Monoclinic ZrHf3Si4 from first principles

This crystal was modelled from ZrTi3Si4 (Cmc21; itself made from TiSi by substitution) by replacing Ti by Hf, then rearranging the Hf and Zr atoms into a pattern of space group Pc.

We optimised the atoms and lattice with plane-wave r2SCAN in VASP, keeping the symmetry. For comparison we relaxed it with the machine-learned potential MACE-MPA-0.

Computing times, on virtual CPUs of a shared Intel Xeon server
Method | k-points | One run
r2SCAN (VASP) | 5×5×4 | not given
r2SCAN (GPAW) | 5×5×4 | 13 min on 8 CPUs
MACE-MPA-0 | n/a | under 1 s on 1 CPU
One run is the wall time to compute the 16-atom cell from scratch, at fixed geometry with those k-points, plus any analysis of its bands, orbitals and charges, which differs between methods.

The density of states is a broadened average over interpolated bands, and can be 20% or more from the value at the Fermi level itself.

The crystal is monoclinic, Pc (No. 7), with a = 6.463 Å, b = 6.896 Å, c = 6.463 Å, β = 108.5°. Its sites are Si 2a (0.696, 0.208, 0.305), 2a (0.306, 0.295, 0.193), 2a (0.193, 0.209, 0.805), 2a (0.807, 0.706, 0.194); Hf 2a (0.938, 0.075, 0.062), 2a (0.062, 0.425, 0.437), 2a (0.563, 0.574, 0.438); Zr 2a (0.438, 0.075, 0.562).

At 0 K, MACE-MPA-0 finds no imaginary vibration in a supercell of 64 atoms.

Property | Method and value
Formation energy (eV/atom) | r2SCAN gives −0.886, MACE-MPA-0 gives −0.860
Volume per atom (Å³) | r2SCAN gives 17.07, MACE-MPA-0 gives 17.15
Bulk modulus (GPa) | MACE-MPA-0 gives 158
Density of states within 0.4 eV of E_F (states/eV per atom) | r2SCAN gives 0.25

It has no band gap in r2SCAN, and the states at the Fermi level are mainly Hf d and Zr d.